Relaxed structures: CuGaO2

A uniaxial stress strained CuGaO2 along [0001]. Positive strain is tensile. The atoms and the rest of the lattice relaxed, so that the only stress is the imposed one.

CuGaO2 (R-3m), relaxed in LDA (GPAW):
{"group": "R-3m", "cell": {"a": 2.961, "c": 17.056}, "sites": [["Cu", "3a", 0, 0, 0], ["Ga", "3b", 0, 0, 0.5], ["O", "6c", 0, 0, 0.107]]}

CuGaO2 (R-3m), +1.2% uniaxial strain along [0001], relaxed in PBEsol (VASP):
{"group": "R-3m", "cell": {"a": 2.963, "c": 17.349}, "sites": [["Cu", "3a", 0, 0, 0], ["Ga", "3b", 0, 0, 0.5], ["O", "6c", 0, 0, 0.1073]]}

CuGaO2 (R-3m), +1.2% uniaxial strain along [0001], relaxed in LDA (CP2K):
{"group": "R-3m", "cell": {"a": 2.94, "c": 17.273}, "sites": [["Cu", "3a", 0, 0, 0], ["Ga", "3b", 0, 0, 0.5], ["O", "6c", 0, 0, 0.1073]]}

CuGaO2 (R-3m), +2.4% uniaxial strain along [0001], relaxed in PBEsol (VASP):
{"group": "R-3m", "cell": {"a": 2.953, "c": 17.555}, "sites": [["Cu", "3a", 0, 0, 0], ["Ga", "3b", 0, 0, 0.5], ["O", "6c", 0, 0, 0.1071]]}

CuGaO2 (R-3m), +2.4% uniaxial strain along [0001], relaxed in LDA (CP2K):
{"group": "R-3m", "cell": {"a": 2.93, "c": 17.478}, "sites": [["Cu", "3a", 0, 0, 0], ["Ga", "3b", 0, 0, 0.5], ["O", "6c", 0, 0, 0.1071]]}

CuGaO2 (R-3m), +3.6% uniaxial strain along [0001], relaxed in PBEsol (VASP):
{"group": "R-3m", "cell": {"a": 2.944, "c": 17.76}, "sites": [["Cu", "3a", 0, 0, 0], ["Ga", "3b", 0, 0, 0.5], ["O", "6c", 0, 0, 0.1069]]}

CuGaO2 (R-3m), +3.6% uniaxial strain along [0001], relaxed in LDA (GPAW):
{"group": "R-3m", "cell": {"a": 2.928, "c": 17.67}, "sites": [["Cu", "3a", 0, 0, 0], ["Ga", "3b", 0, 0, 0.5], ["O", "6c", 0, 0, 0.1062]]}

CuGaO2 (R-3m), +3.6% uniaxial strain along [0001], other dimensions held, relaxed in PBEsol (VASP):
{"group": "R-3m", "cell": {"a": 2.974, "c": 17.76}, "sites": [["Cu", "3a", 0, 0, 0], ["Ga", "3b", 0, 0, 0.5], ["O", "6c", 0, 0, 0.1072]]}

CuGaO2 (R-3m), +3.6% uniaxial strain along [0001], other dimensions held, relaxed in LDA (CP2K):
{"group": "R-3m", "cell": {"a": 2.951, "c": 17.683}, "sites": [["Cu", "3a", 0, 0, 0], ["Ga", "3b", 0, 0, 0.5], ["O", "6c", 0, 0, 0.1073]]}
